Zr2Mo2C3 (R3m)

The starting structure is that of Ta4C3 (R3m), with Ta replaced by equal parts of Zr and Mo in one ordered arrangement.

How was it computed?
r2SCAN: meta-GGA DFT (our DFT code), gave the structure
HSE06: hybrid DFT (our DFT code), at the r2SCAN geometry
PBEsol: plane-wave DFT (our DFT code), relaxed for itself
PET-OMAD-S: machine-learned potential, relaxed for itself

Computing times, on virtual CPUs of a shared AMD EPYC server
Method | k-points | One run
r2SCAN (our DFT code) | 13×13×13 | 1.9 min on 1 CPU
r2SCAN (VASP) | 13×13×13 | not given
PBEsol (our DFT code) | 13×13×13 | 87 s on 1 CPU
r2SCAN+SOC (our DFT code) | 13×13×13 | 2.9 min on 2 CPUs
HSE06 (our DFT code) | 12×12×12 | 2.2 min on 16 CPUs
PET-OMAD-S | n/a | under 1 s on 1 CPU
One run is the wall time to compute the 7-atom cell from scratch, at fixed geometry with those k-points, plus any analysis of its bands, orbitals and charges, which differs between methods.

The formation energy's elemental references include diamond-cubic C. HSE06 tends to make a metal's bands too wide and its moments too large, so a GGA is often nearer to measurement. The density of states is a broadened average over interpolated bands, and can be 20% or more from the value at the Fermi level itself.

Where are the atoms?
Trigonal, R3m (No. 160, hexagonal axes), with a = 3.190 Å, c = 30.636 Å
C 3a (0, 0, 0.4995), 3a (0, 0, 0.0078), 3a (0, 0, 0.9122)
Zr 3a (0, 0, 0.6247), 3a (0, 0, 0.7915)
Mo 3a (0, 0, 0.3731), 3a (0, 0, 0.2061)

What does the calculation predict?
Property | Method and value
Formation energy (eV/atom) | r2SCAN gives −0.444, PBEsol gives −0.418, PET-OMAD-S gives −0.439
Volume per atom (Å³) | r2SCAN gives 12.86, PBEsol gives 12.55, PET-OMAD-S gives 12.55
Bulk modulus (GPa) | PBEsol gives 229
Density of states at E_F (states/eV per atom) | r2SCAN gives 0.58, HSE06 gives 0.51, PBEsol gives 0.59
Shear modulus (GPa) | PBEsol gives 40
Highest phonon at Γ (cm⁻¹) | PBEsol gives 659, PET-OMAD-S gives 672

It has no band gap in r2SCAN, and the states at the Fermi level are mainly Mo d and Zr d. It has none in HSE06 either.

What is known of its stability?
At 0 K, PBEsol finds no imaginary vibration at the zone centre, though PET-OMAD-S finds almost no stiffness against one strain.